Relaxed structures: TiO2

In TiO2, one Ti atom in 10 was replaced by K or Gd. All runs used one cell of 30 atoms, in which the atoms and the lattice relaxed.

K substituting for Ti in TiO2 (I41/amd), 1 in 10, spin-polarized, relaxed in PBEsol (our DFT code):
{"group": "I-4", "cell": {"a": 8.297, "c": 10.906}, "sites": [["K", "2b", 0, 0, 0.5], ["O", "4e", 0, 0, 0.2688], ["O", "4f", 0, 0.5, 0.557], ["O", "8g", 0.075, 0.8058, 0.066], ["O", "8g", 0.0803, 0.294, 0.7978], ["O", "8g", 0.0953, 0.2844, 0.281], ["O", "8g", 0.1638, 0.7537, 0.4257], ["Ti", "2d", 0, 0.5, 0.75], ["Ti", "8g", 0.0847, 0.2868, 0.9768], ["Ti", "8g", 0.1084, 0.7877, 0.2602]]}

K substituting for Ti in TiO2 (I41/amd), 1 in 10, spin-polarized, relaxed in r2SCAN (VASP):
{"group": "I-4", "cell": {"a": 8.348, "c": 10.916}, "sites": [["K", "2b", 0, 0, 0.5], ["O", "4e", 0, 0, 0.2669], ["O", "4f", 0, 0.5, 0.5581], ["O", "8g", 0.0753, 0.8058, 0.0656], ["O", "8g", 0.0796, 0.2926, 0.7963], ["O", "8g", 0.0938, 0.2834, 0.2824], ["O", "8g", 0.165, 0.7527, 0.4262], ["Ti", "2d", 0, 0.5, 0.75], ["Ti", "8g", 0.0843, 0.2864, 0.9758], ["Ti", "8g", 0.1121, 0.7813, 0.2592]]}

Gd substituting for Ti in TiO2 (I41/amd), 1 in 10, spin-polarized, relaxed in PBEsol (our DFT code):
{"group": "I-4", "cell": {"a": 8.523, "c": 9.809}, "sites": [["Gd", "2b", 0, 0, 0.5], ["O", "4e", 0, 0, 0.2689], ["O", "4f", 0, 0.5, 0.5401], ["O", "8g", 0.0888, 0.3005, 0.2164], ["O", "8g", 0.1006, 0.8025, 0.0417], ["O", "8g", 0.1042, 0.3081, 0.8004], ["O", "8g", 0.1224, 0.7889, 0.4397], ["Ti", "2d", 0, 0.5, 0.75], ["Ti", "8g", 0.0939, 0.2999, 0.0023], ["Ti", "8g", 0.1039, 0.7988, 0.2439]]}

Gd substituting for Ti in TiO2 (I41/amd), 1 in 10, spin-polarized, relaxed in r2SCAN (VASP):
{"group": "I-4", "cell": {"a": 8.558, "c": 9.875}, "sites": [["Gd", "2b", 0, 0, 0.5], ["O", "4e", 0, 0, 0.2674], ["O", "4f", 0, 0.5, 0.5409], ["O", "8g", 0.0885, 0.3003, 0.2176], ["O", "8g", 0.1008, 0.8017, 0.0421], ["O", "8g", 0.1046, 0.3082, 0.8007], ["O", "8g", 0.1219, 0.7877, 0.4385], ["Ti", "2d", 0, 0.5, 0.75], ["Ti", "8g", 0.094, 0.2997, 0.0021], ["Ti", "8g", 0.1047, 0.7998, 0.2437]]}

Gd substituting for Ti in TiO2 (I41/amd), 1 in 10, spin-polarized, relaxed in HSE06 (our DFT code):
{"group": "I-4", "cell": {"a": 8.485, "c": 9.95}, "sites": [["Gd", "2b", 0, 0, 0.5], ["O", "4e", 0, 0, 0.2705], ["O", "4f", 0, 0.5, 0.5423], ["O", "8g", 0.0885, 0.3045, 0.2217], ["O", "8g", 0.0971, 0.8022, 0.046], ["O", "8g", 0.1045, 0.3088, 0.8033], ["O", "8g", 0.1266, 0.7871, 0.437], ["Ti", "2d", 0, 0.5, 0.75], ["Ti", "8g", 0.0948, 0.2999, 0.9991], ["Ti", "8g", 0.1019, 0.8003, 0.2439]]}
